Orthorhombic Sc2TiS4 from first principles

Sc2TiS4 was built from Sc2HfS4 (Cmmm) by replacing Hf by Ti.

We optimised the atoms and lattice with plane-wave PBEsol in our DFT code, keeping the symmetry. For comparison we relaxed it with the hybrid HSE06 (our DFT code) and the machine-learned potential MACE-MPA-0.

Computing times, on virtual CPUs of a shared AMD EPYC server
Method | k-points | One run
PBEsol (our DFT code) | 6×6×10 | 30 s on 1 CPU
r2SCAN (our DFT code) | 6×6×10 | 42 s on 1 CPU
r2SCAN-L (VASP) | 6×6×10 | not given
HSE12s (our DFT code) | 5×5×8 | 72 s on 2 CPUs
HSE06 (our DFT code) | 5×5×8 | 66 s on 2 CPUs
MACE-MPA-0 | n/a | under 1 s on 1 CPU
PBEsol+DMFT (w2dynamics) | 10×6×6 | not given
One run is the wall time to compute the 7-atom cell from scratch, at fixed geometry with those k-points, plus any analysis of its bands, orbitals and charges, which differs between methods. DMFT's k-points and times are for primitive cells, which can have fewer atoms, and one run covers its bands and all the iterations of its loop.

The formation energy's elemental references include the S8 molecule. The resistivity is only the part that phonons cause in a perfect, ordered crystal, by the Boltzmann equation with harmonic phonons and no thermal expansion. In tests, half of 74 compounds measured 1.1 to 2 times r2SCAN's value, or 1.2 to 2.1 times PBEsol's, in part from their defects. A quarter measured more, carbides often several times as much, and a few about a third less than was computed. The mean over directions is the inverse of the mean conductivity, and is near a polycrystal's value. HSE06 tends to make a metal's bands too wide and its moments too large, so a GGA is often nearer to measurement. The density of states is a broadened average over interpolated bands, and can be 20% or more from the value at the Fermi level itself. A review of the runs doubts the density of states and resistivity from phonons at 300 K (mean over directions) from r2SCAN (our DFT code), r2SCAN-L (VASP), HSE12s (our DFT code) and HSE06 (our DFT code), as a missing or small moment may come from starting with too little spin, or none.

Orthorhombic, Cmmm (No. 65), with a = 7.314 Å, b = 10.001 Å, c = 3.522 Å
S 4g (0.263, 0, 0), 4j (0, 0.2487, 1/2)
Sc 4e (1/4, 1/4, 0)
Ti 2c (0, 1/2, 1/2)

Property | PBEsol | HSE06 | MACE-MPA-0
Formation energy (eV/atom) | −1.862 | −1.936 | −1.757
Volume per atom (Å³) | 18.41 | 18.96 | 19.07
Resistivity from phonons at 300 K (mean over directions), in μΩ cm | 47.9 | n/a | n/a
Bulk modulus (GPa) | 84 | 82 | 74
Density of states at E_F (states/eV per atom) | 0.61 | 0.35 | n/a
Shear modulus (GPa) | 54 | 55 | 50

It has no band gap in PBEsol, and the states at the Fermi level are mainly Ti d and Sc d. It has none in HSE12s or HSE06 either. Dynamical mean-field theory (PBEsol+DMFT in w2dynamics; U = 3.7 eV and J = 0.57 eV on Ti d; a static U of 3 eV on S p) describes the paramagnet at 600 K. Such results depend on U and J, and some true Mott insulators stay metals. The paramagnet is a Fermi liquid. It has a mass enhancement of 1.5 and no large unscreened d moment.

At 0 K, PBEsol finds no imaginary vibration in a supercell of 112 atoms.